Monoclinic YGa3Sc6N10 from first principles

This crystal was derived from Y2Sc3N5 (C2/m; itself made from ScN by substitution) by replacing 75% of the Y by Ga in an ordered pattern.

Method
We optimised the atoms and lattice with plane-wave PBEsol in VASP, keeping the symmetry. We then ran the hybrid HSEsol (VASP) on the result. For comparison we relaxed it with the machine-learned potential PET-MAD-S 1.6.

Computing times, on virtual CPUs of a shared server
Method | k-points | One run
PBEsol (VASP) | 4×3×3 | 4.2 min on 2 CPUs
TPSS (VASP) | 4×3×3 | 5 min on 4 CPUs
HSEsol (VASP) | 2×2×2 | 9.1 min on 8 CPUs
PET-MAD-S 1.6 | n/a | under 1 s on 1 CPU
One run is the wall time to compute the 20-atom cell from scratch, at fixed geometry with those k-points, plus any analysis of its bands, orbitals and charges, which differs between methods.

Structure
The crystal is monoclinic (Pm). Its primitive cell in POSCAR format:
YGa3Sc6N10
1.0
0 -4.49 0
4.9669 0 -4.9633
4.9869 0 4.9834
N Sc Y Ga
10 6 1 3
Direct
0 0.2027 0.1106
0.5 0.6954 0.594
0 0.7881 0.9021
0.5 0.3087 0.403
0 0.4111 0.6934
0.5 0.8865 0.2032
0 0.9997 0.487
0.5 0.4902 0.9895
0 0.6089 0.2967
0.5 0.0874 0.8046
0 0.698 0.5976
0.5 0.2028 0.1042
0 0.3095 0.3992
0.5 0.7937 0.907
0 0.5036 0.0029
0.5 0.9963 0.4948
0 0.1036 0.7994
0.5 0.606 0.3086
0 0.897 0.2062
0.5 0.4108 0.6959

Stability
At 0 K, PET-MAD-S 1.6 finds it unstable, with imaginary vibration at the zone centre (down to 88i cm⁻¹). Its PBEsol energy of mixing from Y2Sc3N5 and Ga2Sc3N5 in the C2/m structure is +29 meV/atom.

Properties
Property | Method and value
Band gap (eV) | PBEsol gives 0.77, HSEsol gives 1.86
Formation energy (eV/atom) | PBEsol gives −1.411, PET-MAD-S 1.6 gives −1.521
Volume per atom (Å³) | PBEsol gives 11.11, PET-MAD-S 1.6 gives 11.23
Harmonic-mean electron mass (m_e) | PBEsol gives 0.405

In PBEsol the gap is indirect; the valence edge is mainly N p; the conduction edge is mainly Sc d.